Relaxed structures: La2ScFeO6

One point defect at a time was put into La2ScFeO6: O vacancy (site 2 of 3); La vacancy; Li interstitial. The perfect cell has 30 atoms. Its lattice was held, and the atoms relaxed.

La2ScFeO6 (P-1), spin-polarized, not the ground state, relaxed in r2SCAN:
{"group": "P-1", "cell": {"a": 5.621, "b": 5.632, "c": 5.663, "alpha": 60.3, "beta": 60.26, "gamma": 60.09}, "sites": [["Fe", "1h", 0.5, 0.5, 0.5], ["La", "2i", 0.2486, 0.239, 0.2638], ["O", "2i", 0.1992, 0.7987, 0.3085], ["O", "2i", 0.2539, 0.65, 0.8423], ["O", "2i", 0.3066, 0.2011, 0.6917], ["Sc", "1a", 0, 0, 0]]}

A neutral O vacancy (site 2 of 3) in La2ScFeO6 (P-1), 30-atom cell, spin-polarized, not the ground state, relaxed in r2SCAN:
29
Lattice="-2.8856 4.885 -0.0009 -5.6747 -3.2809 4.568 5.5425 6.5335 4.6353" pbc="T T T"
O -1.211 4.268 0.97
La -2.791 1.723 1.092
O -4.104 3.684 1.168
O -0.415 1.472 1.424
Fe 0.008 3.219 2.268
Fe -2.899 -1.576 2.358
La -2.888 4.842 3.308
O -1.728 2.775 3.442
O 0.375 4.913 3.373
O 1.017 7.801 3.414
O -4.421 -1.825 3.551
O -4.601 2.282 3.634
O -1.783 6.964 3.568
La 2.798 5.006 3.685
Sc -5.665 -3.16 4.526
Sc -0.105 6.516 4.647
Sc -2.94 1.6 4.672
O -4.129 5.477 5.242
O -4.109 0.233 5.589
La -0.139 3.102 5.56
La -5.661 3.215 5.836
O -1.232 5.202 5.804
O 1.619 6.166 5.815
O -0.628 8.095 5.891
O -3.058 2.908 6.116
Fe -2.958 4.861 6.851
O -2.829 6.77 7.707
La -0.294 6.609 8.013
O -1.869 4.065 8.361

A neutral O vacancy (site 2 of 3) in La2ScFeO6 (P-1), 30-atom cell, spin-polarized, not the ground state, relaxed in PBEsol:
29
Lattice="-2.8752 4.8606 0.0012 -5.6395 -3.2538 4.5388 5.5001 6.4896 4.6031" pbc="T T T"
O -1.198 4.238 0.951
La -2.769 1.717 1.104
O -4.07 3.666 1.158
O -0.417 1.451 1.419
Fe 0.01 3.201 2.247
Fe -2.886 -1.564 2.345
La -2.893 4.812 3.275
O -1.722 2.765 3.425
O 0.356 4.882 3.357
O 0.98 7.755 3.375
O -4.404 -1.802 3.529
O -4.574 2.277 3.622
O -1.807 6.929 3.558
La 2.767 4.968 3.692
Sc -2.921 1.584 4.645
Sc -0.115 6.486 4.611
O -4.095 5.442 5.225
La -0.148 3.1 5.512
O -4.091 0.224 5.555
La -5.621 3.192 5.787
O -1.216 5.189 5.795
O 1.599 6.144 5.771
O -0.638 8.075 5.844
O -3.049 2.892 6.09
Fe -2.949 4.839 6.81
O -2.823 6.733 7.636
La -0.293 6.584 7.938
O -1.887 4.043 8.3
Sc -0.128 3.353 9.09

A neutral La vacancy in La2ScFeO6 (P-1), 30-atom cell, spin-polarized, not the ground state, relaxed in r2SCAN:
29
Lattice="-2.8856 4.885 -0.0009 -5.6747 -3.2809 4.568 5.5425 6.5335 4.6353" pbc="T T T"
O -1.167 3.936 0.951
La -2.736 1.536 1.202
O -4.124 3.599 1.318
O -0.187 1.329 1.47
Fe -5.706 3.215 2.293
Fe -0.05 3.226 2.303
O -0.274 5.171 3.173
O -2.511 -0.114 3.325
O -1.677 2.727 3.289
O 1.331 7.697 3.32
O -4.315 -2.091 3.5
La -2.844 4.896 3.522
O -4.563 2.079 3.602
O 0.941 2.511 3.669
Sc -0.025 6.693 4.494
Sc 2.574 11.314 4.623
Sc -2.902 1.562 4.71
O -4.007 5.905 5.504
O -4.231 0.277 5.749
La -5.721 3.106 5.652
O -3.174 3.325 5.684
La -0.124 3.234 5.78
O -1.414 5.348 5.806
O 1.348 6.129 5.878
O -0.549 8.22 5.996
Fe -2.947 4.885 6.887
O -2.672 6.688 7.738
La -0.179 6.469 7.965
O -1.644 4.226 8.239

A neutral La vacancy in La2ScFeO6 (P-1), 30-atom cell, spin-polarized, not the ground state, relaxed in PBEsol:
29
Lattice="-2.8752 4.8606 0.0012 -5.6395 -3.2538 4.5388 5.5001 6.4896 4.6031" pbc="T T T"
O -1.184 3.917 0.93
La -2.716 1.53 1.162
O -4.108 3.569 1.314
O -0.242 1.299 1.437
Fe -5.68 3.214 2.292
Fe -0.067 3.21 2.281
O -0.308 5.176 3.126
O -2.493 -0.095 3.321
O -1.672 2.71 3.295
O 1.334 7.631 3.294
O -4.307 -2.087 3.472
La -2.819 4.872 3.492
O -4.542 2.08 3.64
O 0.904 2.511 3.657
Sc -0.056 6.682 4.468
Sc 2.547 11.239 4.58
Sc -2.874 1.556 4.685
O -3.98 5.795 5.534
La -5.66 3.11 5.625
O -4.209 0.269 5.72
O -3.072 3.331 5.695
O -1.387 5.367 5.733
La -0.162 3.235 5.754
O 1.328 6.141 5.854
O -0.587 8.188 5.967
Fe -2.922 4.895 6.821
O -2.688 6.56 7.69
La -0.177 6.433 7.902
O -1.644 4.177 8.082

A neutral Li interstitial in La2ScFeO6 (P-1), 30-atom cell, spin-polarized, not the ground state, relaxed in r2SCAN:
{"group": "P-1", "cell": {"a": 5.674, "b": 7.99, "c": 9.741, "alpha": 114.05, "beta": 106.74, "gamma": 90.43}, "sites": [["Fe", "1g", 0, 0.5, 0.5], ["Fe", "2i", 0.3283, 0.8288, 0.1569], ["La", "2i", 0.1517, 0.416, 0.8332], ["La", "2i", 0.1816, 0.917, 0.8329], ["La", "2i", 0.4952, 0.791, 0.4988], ["Li", "1h", 0.5, 0.5, 0.5], ["O", "2i", 0.0027, 0.6911, 0.9974], ["O", "2i", 0.0973, 0.2524, 0.5], ["O", "2i", 0.1705, 0.8738, 0.3318], ["O", "2i", 0.183, 0.4848, 0.3423], ["O", "2i", 0.2304, 0.0772, 0.1633], ["O", "2i", 0.34, 0.0412, 0.667], ["O", "2i", 0.3406, 0.6424, 0.6579], ["O", "2i", 0.433, 0.5865, 0.164], ["O", "2i", 0.4962, 0.8065, 0.9981], ["Sc", "1b", 0, 0, 0.5], ["Sc", "2i", 0.3342, 0.3342, 0.1687]]}

A neutral Li interstitial in La2ScFeO6 (P-1), 30-atom cell, spin-polarized, not the ground state, relaxed in PBEsol:
{"group": "P-1", "cell": {"a": 5.647, "b": 7.937, "c": 9.672, "alpha": 114.01, "beta": 106.74, "gamma": 90.52}, "sites": [["Fe", "1g", 0, 0.5, 0.5], ["Fe", "2i", 0.3279, 0.8282, 0.1561], ["La", "2i", 0.1502, 0.4155, 0.8328], ["La", "2i", 0.1826, 0.9171, 0.8326], ["La", "2i", 0.4947, 0.7925, 0.4991], ["Li", "1h", 0.5, 0.5, 0.5], ["O", "2i", 0.0023, 0.6893, 0.9972], ["O", "2i", 0.0991, 0.2531, 0.5], ["O", "2i", 0.1703, 0.8735, 0.3318], ["O", "2i", 0.1823, 0.4875, 0.3422], ["O", "2i", 0.2286, 0.0776, 0.1636], ["O", "2i", 0.3395, 0.0411, 0.6673], ["O", "2i", 0.3401, 0.6452, 0.6578], ["O", "2i", 0.4351, 0.5863, 0.1642], ["O", "2i", 0.496, 0.808, 0.9977], ["Sc", "1b", 0, 0, 0.5], ["Sc", "2i", 0.3343, 0.3343, 0.1689]]}
